Relaxed structures: Si4C3Ge

One point defect at a time was put into Si4C3Ge: Si vacancy (next to 3 C); Si vacancy (next to 3 C and 1 Ge); Ge vacancy. The perfect cell has 32 atoms. Its lattice was held, and the atoms relaxed.

Si4C3Ge (Pmn21), relaxed in r2SCAN:
{"group": "Pmn2_1", "cell": {"a": 3.202, "b": 5.782, "c": 10.806}, "sites": [["C", "2a", 0, 0.4256, 0.2507], ["C", "2a", 0, 0.7347, 0.9903], ["C", "2a", 0, 0.7364, 0.5085], ["Ge", "2a", 0, 0.0747, 0.7459], ["Si", "2a", 0, 0.0874, 0.5345], ["Si", "2a", 0, 0.423, 0.0696], ["Si", "2a", 0, 0.708, 0.8147], ["Si", "2a", 0, 0.7088, 0.3338]]}

Si4C3Ge (Pmn21), relaxed in PBEsol:
{"group": "Pmn2_1", "cell": {"a": 3.188, "b": 5.778, "c": 10.797}, "sites": [["C", "2a", 0, 0.4267, 0.2502], ["C", "2a", 0, 0.7337, 0.9905], ["C", "2a", 0, 0.737, 0.5096], ["Ge", "2a", 0, 0.0725, 0.7451], ["Si", "2a", 0, 0.0866, 0.5326], ["Si", "2a", 0, 0.4236, 0.0698], ["Si", "2a", 0, 0.7053, 0.815], ["Si", "2a", 0, 0.7074, 0.3353]]}

A neutral Si vacancy (next to 3 C) in Si4C3Ge (Pmn21), 32-atom cell, relaxed in r2SCAN (doubtful: the result may have an error that comes from the set-up or the analysis):
31
Lattice="6.4043 0 0 3.2022 -5.782 0 -3.2022 0 -10.8055" pbc="T T T"
C 1.582 -4.155 -10.764
C 4.823 -4.155 -10.764
Si -1.598 -0.384 -10.479
Si 1.598 -0.384 -10.479
Si 3.202 -3.239 -10.159
Si 0 -3.249 -10.054
Ge -1.585 -0.375 -8.189
Ge 1.585 -0.375 -8.189
C 0 -3.279 -8.076
C 3.202 -3.268 -8.125
Si 1.621 -4.061 -7.383
Si 4.783 -4.061 -7.383
Si 0 -1.651 -7.179
Si 3.202 -1.64 -7.233
C 1.621 -4.251 -5.474
C 4.784 -4.251 -5.474
C 3.202 -1.481 -5.365
C 0 -1.515 -5.312
Si 6.404 -5.244 -4.985
Si 3.202 -5.313 -4.823
Si 1.627 -2.43 -4.673
Si 4.778 -2.43 -4.673
C 1.677 -2.401 -2.766
C 4.727 -2.401 -2.766
Ge 6.404 -5.165 -2.687
Ge 6.404 -1.418 -2.214
Si 3.202 -1.551 -2.063
Si 1.931 -4.059 -1.873
Si 4.473 -4.059 -1.873
C 6.404 -1.356 -0.159
C 3.202 -1.422 -0.142

A neutral Si vacancy (next to 3 C) in Si4C3Ge (Pmn21), 32-atom cell, relaxed in PBEsol (doubtful: the result may have an error that comes from the set-up or the analysis):
31
Lattice="6.376 0 0 3.188 -5.7775 0 -3.188 0 -10.7972" pbc="T T T"
C 1.576 -4.162 -10.759
C 4.8 -4.162 -10.759
Si -1.59 -0.386 -10.493
Si 1.59 -0.386 -10.493
Si 3.188 -3.24 -10.153
Si 0 -3.248 -10.05
Ge -1.574 -0.358 -8.196
Ge 1.574 -0.358 -8.196
C 0 -3.264 -8.079
C 3.188 -3.26 -8.132
Si 1.612 -4.04 -7.374
Si 4.764 -4.04 -7.374
Si 3.188 -1.648 -7.215
Si 0 -1.653 -7.149
C 1.612 -4.234 -5.473
C 4.764 -4.234 -5.473
C 3.188 -1.471 -5.352
C 0 -1.491 -5.286
Si 6.376 -5.236 -4.996
Si 3.188 -5.277 -4.796
Si 1.615 -2.425 -4.661
Si 4.761 -2.425 -4.661
C 1.663 -2.415 -2.76
C 4.713 -2.415 -2.76
Ge 6.376 -5.177 -2.69
Ge 6.376 -1.413 -2.2
Si 3.188 -1.571 -2.061
Si 1.935 -4.081 -1.879
Si 4.441 -4.081 -1.879
C 3.188 -1.433 -0.142
C 6.376 -1.375 -0.149

A neutral Si vacancy (next to 3 C and 1 Ge) in Si4C3Ge (Pmn21), 32-atom cell, relaxed in r2SCAN:
31
Lattice="6.4043 0 0 3.2022 -5.782 0 -3.2022 0 -10.8055" pbc="T T T"
C -0.024 -1.522 -10.804
C 3.226 -1.522 -10.804
C 1.601 -4.25 -10.661
C 4.803 -4.17 -10.631
Si -1.601 -0.514 -10.315
Si 0 -3.301 -9.995
Si 3.202 -3.301 -9.995
Ge 1.601 -0.437 -9.965
C 0.03 -3.333 -8.054
C 3.173 -3.333 -8.054
Ge -1.601 -0.537 -8.012
Si 1.601 -4.16 -7.367
Si 4.803 -4.084 -7.419
Si 0.329 -1.631 -7.183
Si 2.873 -1.631 -7.183
C 1.601 -4.282 -5.454
C 4.803 -4.322 -5.521
C 0.02 -1.544 -5.27
C 3.182 -1.544 -5.27
Si 3.201 -5.314 -4.991
Si 6.405 -5.314 -4.991
Si 1.601 -2.456 -4.559
Si 4.803 -2.443 -4.646
Ge 3.193 -5.347 -2.694
Ge 6.413 -5.347 -2.694
C 1.601 -2.45 -2.604
C 4.803 -2.449 -2.63
Si 3.213 -1.667 -1.885
Si 6.393 -1.667 -1.885
Si 4.803 -4.071 -1.723
Si 8.005 -4.066 -1.681

A neutral Si vacancy (next to 3 C and 1 Ge) in Si4C3Ge (Pmn21), 32-atom cell, relaxed in PBEsol:
31
Lattice="6.376 0 0 3.188 -5.7775 0 -3.188 0 -10.7972" pbc="T T T"
C 1.594 -4.256 -10.642
C 4.782 -4.189 -10.599
Si -1.594 -0.515 -10.323
Si -0.002 -3.301 -9.977
Si 3.19 -3.301 -9.977
Ge 1.594 -0.467 -9.932
C 0.026 -3.313 -8.045
C 3.162 -3.313 -8.045
Ge -1.594 -0.52 -8.012
Si 1.594 -4.135 -7.363
Si 4.782 -4.094 -7.409
Si 0.339 -1.606 -7.183
Si 2.849 -1.606 -7.183
C 1.594 -4.268 -5.451
C 4.782 -4.298 -5.506
C 0.019 -1.534 -5.268
C 3.169 -1.534 -5.268
Si 3.188 -5.308 -5.01
Si 6.377 -5.308 -5.01
Si 1.594 -2.453 -4.561
Si 4.782 -2.441 -4.646
Ge 3.177 -5.358 -2.705
Ge 6.387 -5.358 -2.705
C 1.594 -2.46 -2.61
C 4.782 -2.452 -2.641
Si 3.198 -1.684 -1.882
Si 6.366 -1.684 -1.882
Si 4.782 -4.06 -1.708
Si 7.97 -4.061 -1.655
C 3.165 -1.532 0
C 6.399 -1.532 0

A neutral Ge vacancy in Si4C3Ge (Pmn21), 32-atom cell, relaxed in r2SCAN:
31
Lattice="6.4043 0 0 3.2022 -5.782 0 -3.2022 0 -10.8055" pbc="T T T"
C 1.601 -4.239 -10.732
C 4.803 -4.217 -10.7
Si -1.601 -0.483 -10.365
Si 1.601 -0.414 -10.163
Si 0.011 -3.301 -10.055
Si 3.191 -3.301 -10.055
C 0.03 -3.346 -8.125
C 3.172 -3.346 -8.125
Ge -1.601 -0.551 -8.067
Si 4.803 -4.143 -7.528
Si 1.601 -4.169 -7.432
Si 0.334 -1.652 -7.258
Si 2.868 -1.652 -7.258
C 4.803 -4.347 -5.613
C 1.601 -4.289 -5.518
C 0.021 -1.553 -5.343
C 3.181 -1.553 -5.343
Si 3.203 -5.325 -5.065
Si 6.404 -5.325 -5.065
Si 4.803 -2.454 -4.728
Si 1.601 -2.461 -4.625
Ge 3.2 -5.338 -2.769
Ge 6.406 -5.338 -2.769
C 1.601 -2.441 -2.652
C 4.803 -2.443 -2.7
Si 3.218 -1.654 -1.956
Si 6.388 -1.654 -1.956
Si 4.803 -4.072 -1.801
Si 8.005 -4.078 -1.767
C 3.22 -1.476 -0.045
C 6.386 -1.476 -0.045

A neutral Ge vacancy in Si4C3Ge (Pmn21), 32-atom cell, relaxed in PBEsol:
31
Lattice="6.376 0 0 3.188 -5.7775 0 -3.188 0 -10.7972" pbc="T T T"
C 1.594 -4.245 -10.714
C 4.782 -4.239 -10.668
Si -1.594 -0.486 -10.372
Si 1.594 -0.449 -10.136
Si 0.007 -3.303 -10.037
Si 3.181 -3.303 -10.037
C 0.026 -3.326 -8.116
C 3.162 -3.326 -8.116
Ge -1.594 -0.534 -8.067
Si 4.782 -4.144 -7.511
Si 1.594 -4.144 -7.427
Si 0.346 -1.624 -7.26
Si 2.842 -1.624 -7.26
C 4.782 -4.318 -5.594
C 1.594 -4.274 -5.515
C 0.02 -1.542 -5.341
C 3.168 -1.542 -5.341
Si 3.189 -5.318 -5.084
Si 6.375 -5.318 -5.084
Si 4.782 -2.45 -4.728
Si 1.594 -2.457 -4.627
Ge 3.187 -5.352 -2.78
Ge 6.377 -5.352 -2.78
C 1.594 -2.454 -2.66
C 4.782 -2.445 -2.712
Si 3.202 -1.672 -1.951
Si 6.363 -1.672 -1.951
Si 4.782 -4.056 -1.784
Si 7.97 -4.074 -1.739
C 3.205 -1.49 -0.048
C 6.359 -1.49 -0.048
